Trigonal Sc4Cu3 from first principles

This crystal was derived from Sc4Ir3 (R-3m) by replacing Ir by Cu.

Structure relaxed by r2SCAN in a DFT program. Relaxed separately: PBEsol.

Computing times, on virtual CPUs of a shared AMD EPYC server
Method | k-points | One run
r2SCAN | 10×10×10 | 79 s on 1 CPU
PBEsol | 10×10×10 | 40 s on 1 CPU
r2SCAN+SOC | 10×10×10 | 2 min on 4 CPUs
HSE06 | 8×8×8 | 1.7 min on 8 CPUs
One run is the wall time to compute the 7-atom cell from scratch, at fixed geometry with those k-points, plus any analysis of its bands, orbitals and charges, which differs between methods.

The resistivity is only the part that phonons cause in a perfect, ordered crystal, by the Boltzmann equation with harmonic phonons and no thermal expansion. In tests, half of 74 compounds measured 1.1 to 2 times r2SCAN's value, or 1.2 to 2.1 times PBEsol's, in part from their defects. A quarter measured more, carbides often several times as much, and a few about a third less than was computed. With a mean free path under about 3 nm a real metal's resistivity begins to saturate. That is left out, and may be why PBEsol puts titanium's and vanadium's about 25% high. Vanadium's is 60% high in r2SCAN, which makes its coupling too strong. The mean over directions is the inverse of the mean conductivity, and is near a polycrystal's value.

The crystal is trigonal (R-3m). Its primitive cell in POSCAR format:
Sc4Cu3
1.0
4.5501 0 0
-2.275 -3.9405 0
0 2.627 -7.3029
Sc Cu
4 3
Direct
0.8726 0.7451 0.6177
0.1274 0.2549 0.3823
0.6207 0.2415 0.8622
0.3793 0.7585 0.1378
0 0 0
0.7455 0.491 0.2365
0.2545 0.509 0.7635

Property | Method and value
Formation energy (eV/atom) | r2SCAN gives −0.156, PBEsol gives −0.135
Volume per atom (Å³) | r2SCAN gives 18.71, PBEsol gives 18.24
Resistivity from phonons at 300 K (mean over directions), in μΩ cm | r2SCAN gives 55.1, PBEsol gives 53.5
Bulk modulus (GPa) | PBEsol gives 79

It has no band gap in r2SCAN, and the states at the Fermi level are mainly Sc d. It has none in HSE06 either.

At 0 K, r2SCAN finds no imaginary vibration in a supercell of 448 atoms.